Relaxed structures: Ca2FeIr4Ge3

One point defect at a time was put into Ca2FeIr4Ge3: Ca interstitial; Ge interstitial. The perfect cell has 30 atoms. Its lattice was held, and the atoms relaxed.

Ca2FeIr4Ge3 (P-4m2), spin-polarized, not the ground state, relaxed in PBEsol:
{"group": "P-4m2", "cell": {"a": 4.118, "c": 10.26}, "sites": [["Ca", "2g", 0, 0.5, 0.7507], ["Fe", "1a", 0, 0, 0], ["Ge", "1b", 0.5, 0.5, 0], ["Ge", "2g", 0, 0.5, 0.3684], ["Ir", "1c", 0.5, 0.5, 0.5], ["Ir", "1d", 0, 0, 0.5], ["Ir", "2g", 0, 0.5, 0.1307]]}

A neutral Ca interstitial in Ca2FeIr4Ge3 (P-4m2), 30-atom cell, spin-polarized, not the ground state, relaxed in PBEsol:
31
Lattice="4.1176 4.1176 0 -8.2353 4.1176 0 0 0 10.2596" pbc="T T T"
Fe -4 4.054 0.173
Fe -0.018 2.539 0.879
Ir -1.905 4.047 1.333
Ir -6.033 4.087 1.406
Ir 1.796 4.058 1.392
Ca -4.096 6.075 2.628
Ca 0.008 6.108 2.583
Ca -0.008 1.793 3.088
Ge -2.073 4.018 3.733
Ge -6.162 3.981 3.796
Ge 2.034 3.977 3.785
Ir -2.105 1.956 5.09
Ir -4.109 4.023 5.103
Ir -0.026 4.04 5.103
Ir -6.138 6.05 5.128
Ir -2.076 6.055 5.1
Ir -4.126 8.065 5.132
Ge -0.015 1.938 6.363
Ge -0.029 6.102 6.421
Ge -4.098 6.045 6.49
Ca 2.024 4.043 7.528
Ca -6.228 4.032 7.583
Ca -1.997 4.057 7.58
Ir -0.037 2.136 8.703
Ir -4.12 2.283 8.775
Ir -4.069 5.819 8.851
Fe 0.004 4.338 9.902
Ge -6.156 6.029 10.122
Ge -2.144 1.961 10.171
Ge -1.993 6.12 10.249
Ca -4.163 8.111 10.221

A neutral Ge interstitial in Ca2FeIr4Ge3 (P-4m2), 30-atom cell, spin-polarized, not the ground state, relaxed in PBEsol:
31
Lattice="4.1176 4.1176 0 -8.2353 4.1176 0 0 0 10.2596" pbc="T T T"
Fe 0.032 4.045 0.05
Ge -6.195 6.151 0.085
Ge -2.02 2.176 0.273
Ge -8.134 4.107 0.292
Ir -5.963 4.064 1.314
Ir -2.024 4.274 1.386
Ir 2.041 4.092 1.552
Ca -4.024 2.038 2.634
Ca -4.081 6.199 2.608
Ca 0.04 2.05 2.701
Ge -6.084 4.078 3.745
Ge -2.037 4.153 3.792
Ge 2.119 4.096 3.913
Ir -2.014 2.098 5.146
Ir -8.117 4.088 5.15
Ir -4.067 4.119 5.154
Ir 0 4.11 5.154
Ir -6.112 6.095 5.156
Ir -2.001 6.183 5.156
Ge 0.034 2.022 6.505
Ge -4.075 2.079 6.51
Ge -4.034 6.151 6.529
Ca 2.065 4.05 7.144
Ca -6.082 4.116 7.741
Ca -1.973 4.14 7.704
Ir -3.856 1.966 8.922
Ir -0.037 1.946 8.993
Ir -4.131 6.336 8.971
Fe 2.183 4.23 9.368
Fe -3.978 4.166 10.14
Ge -1.889 6.171 10.105

A neutral Ge interstitial in Ca2FeIr4Ge3 (P-4m2), 30-atom cell, spin-polarized, not the ground state, relaxed in r2SCAN (doubtful):
31
Lattice="4.1384 4.1384 0 -8.2768 4.1384 0 0 0 10.3575" pbc="T T T"
Fe 0.04 4.066 0.004
Ge -6.245 6.112 0.107
Ge -2.05 2.259 0.335
Ge -8.149 4.083 0.342
Ir -5.993 3.992 1.347
Ir -2.007 4.399 1.426
Ir 2.042 4.107 1.559
Ca 0.036 2.048 2.723
Ca -4.004 2.064 2.696
Ca -4.15 6.206 2.655
Ge -6.116 4.083 3.8
Ge -2.052 4.186 3.849
Ge 2.129 4.112 3.942
Ir -2.025 2.105 5.187
Ir -8.165 4.105 5.19
Ir -4.091 4.14 5.208
Ir -0.001 4.122 5.188
Ir -6.153 6.12 5.193
Ir -2.018 6.214 5.216
Ge 0.026 2.021 6.557
Ge -4.095 2.085 6.551
Ge -4.066 6.186 6.579
Ca 2.055 4.058 7.158
Ca -1.976 4.174 7.735
Ca -6.112 4.15 7.801
Ir -3.82 2.015 8.983
Ir -4.176 6.402 9.045
Ir -0.084 1.895 9.089
Fe 2.236 4.283 9.51
Ge -1.875 6.205 10.126
Fe -3.978 4.226 10.261
